Relaxed structures: BaAu4As2

In BaAu4As2, every As atom was replaced by P or Sb. Each began in the structure of BaAu4As2, and the atoms and the lattice relaxed within its symmetry.

BaAu4Sb2 (R-3m), held on the lattice of BaAu4As2, relaxed in PBE (VASP):
{"group": "R-3m", "cell": {"a": 4.615, "c": 25.9}, "sites": [["Au", "6c", 0, 0, 0.144], ["Au", "6c", 0, 0, 0.4261], ["Ba", "3a", 0, 0, 0], ["Sb", "6c", 0, 0, 0.2512]]}
